Relaxed structures: NbVN2

A uniaxial stress strained NbVN2 along [010]. Positive strain is tensile. Indices refer to the conventional cell of the ordered crystal (Pmm2). On the hexagonal axes of the simpler crystal in which V and Nb aren't told apart, [010] is of the type <11-20>. The atoms and the rest of the lattice relaxed, so that the only stress is the imposed one.

NbVN2 (Pmm2), +0.5% uniaxial strain along [010], relaxed in r2SCAN (VASP):
{"group": "Pmm2", "cell": {"a": 2.768, "b": 2.874, "c": 4.915}, "sites": [["N", "1c", 0.5, 0, 0.3431], ["N", "1d", 0.5, 0.5, 0.8217], ["Nb", "1b", 0, 0.5, 0.1641], ["V", "1a", 0, 0, 0.6664]]}

NbVN2 (Pmm2), +0.5% uniaxial strain along [010], relaxed in PBEsol (VASP):
{"group": "Pmm2", "cell": {"a": 2.749, "b": 2.853, "c": 4.885}, "sites": [["N", "1c", 0.5, 0, 0.3444], ["N", "1d", 0.5, 0.5, 0.8206], ["Nb", "1b", 0, 0.5, 0.1643], ["V", "1a", 0, 0, 0.6659]]}

NbVN2 (Pmm2), +1% uniaxial strain along [010], relaxed in r2SCAN (VASP):
{"group": "Pmm2", "cell": {"a": 2.767, "b": 2.889, "c": 4.908}, "sites": [["N", "1c", 0.5, 0, 0.3429], ["N", "1d", 0.5, 0.5, 0.8217], ["Nb", "1b", 0, 0.5, 0.1642], ["V", "1a", 0, 0, 0.6665]]}

NbVN2 (Pmm2), +1% uniaxial strain along [010], relaxed in PBEsol (VASP):
{"group": "Pmm2", "cell": {"a": 2.748, "b": 2.867, "c": 4.878}, "sites": [["N", "1c", 0.5, 0, 0.3442], ["N", "1d", 0.5, 0.5, 0.8206], ["Nb", "1b", 0, 0.5, 0.1644], ["V", "1a", 0, 0, 0.6661]]}

NbVN2 (Pmm2), +1.5% uniaxial strain along [010], relaxed in r2SCAN (VASP):
{"group": "Pmm2", "cell": {"a": 2.765, "b": 2.903, "c": 4.901}, "sites": [["N", "1c", 0.5, 0, 0.3427], ["N", "1d", 0.5, 0.5, 0.8216], ["Nb", "1b", 0, 0.5, 0.1643], ["V", "1a", 0, 0, 0.6666]]}

NbVN2 (Pmm2), +1.5% uniaxial strain along [010], relaxed in PBEsol (VASP):
{"group": "Pmm2", "cell": {"a": 2.746, "b": 2.881, "c": 4.87}, "sites": [["N", "1c", 0.5, 0, 0.3439], ["N", "1d", 0.5, 0.5, 0.8205], ["Nb", "1b", 0, 0.5, 0.1646], ["V", "1a", 0, 0, 0.6663]]}

NbVN2 (Pmm2), +1.5% uniaxial strain along [010], other dimensions held, relaxed in r2SCAN (VASP):
{"group": "Pmm2", "cell": {"a": 2.77, "b": 2.903, "c": 4.922}, "sites": [["N", "1c", 0.5, 0, 0.3426], ["N", "1d", 0.5, 0.5, 0.8219], ["Nb", "1b", 0, 0.5, 0.1642], ["V", "1a", 0, 0, 0.6666]]}

NbVN2 (Pmm2), +1.5% uniaxial strain along [010], other dimensions held, relaxed in PBEsol (VASP):
{"group": "Pmm2", "cell": {"a": 2.75, "b": 2.881, "c": 4.892}, "sites": [["N", "1c", 0.5, 0, 0.3439], ["N", "1d", 0.5, 0.5, 0.8208], ["Nb", "1b", 0, 0.5, 0.1645], ["V", "1a", 0, 0, 0.6661]]}
